Relaxed structures: Ga2TeSe

The amount of Sb in strained Ga2TeSe was varied, by putting it in place of one Te atom in cells of 32 and 16 atoms. In each cell the atoms and the lattice normal to the strained plane relaxed.

Sb substituting for Te in Ga2TeSe (P63mc), under +0.8% of biaxial strain in the (0001) plane, 12.5% Sb, relaxed in rev-vdW-DF2 (VASP):
{"group": "P3m1", "cell": {"a": 7.975, "c": 16.256}, "sites": [["Ga", "1a", 0, 0, 0.1779], ["Ga", "1a", 0, 0, 0.329], ["Ga", "1b", "1/3", "2/3", 0.6781], ["Ga", "1b", "1/3", "2/3", 0.8294], ["Ga", "3d", 0.0001, 0.5, 0.1779], ["Ga", "3d", 0.0002, 0.5001, 0.3291], ["Ga", "3d", 0.3154, 0.1577, 0.6775], ["Ga", "3d", 0.3323, 0.1661, 0.8288], ["Sb", "1a", 0, 0, 0.5861], ["Se", "1a", 0, 0, 0.8983], ["Se", "1b", "1/3", "2/3", 0.3966], ["Se", "3d", 0.0002, 0.5001, 0.8967], ["Se", "3d", 0.3333, 0.1666, 0.3963], ["Te", "1b", "1/3", "2/3", 0.0964], ["Te", "3d", 0.3334, 0.1667, 0.0966], ["Te", "3d", 0.5018, 0.0035, 0.6]]}

Sb substituting for Te in Ga2TeSe (P63mc), under +0.8% of biaxial strain in the (0001) plane, 25% Sb, relaxed in rev-vdW-DF2 (VASP):
16
Lattice="3.9874 0 0 -1.9937 -3.4532 0 0 0 -32.5813" pbc="T T T"
Se 1.994 -1.151 -30.886
Ga 0 -2.302 -29.788
Ga 0 -2.302 -27.335
Te 1.994 -1.151 -26.011
Se 0 -2.302 -22.729
Ga 1.994 -1.151 -21.626
Ga 1.994 -1.151 -19.171
Te 0 -2.302 -17.849
Se 1.994 -1.151 -14.656
Ga 0 -2.302 -13.539
Ga 0 -2.302 -11.072
Sb 1.994 -1.151 -9.614
Se 0 -2.302 -6.471
Ga 1.994 -1.151 -5.381
Ga 1.994 -1.151 -2.924
Te 0 -2.302 -1.599
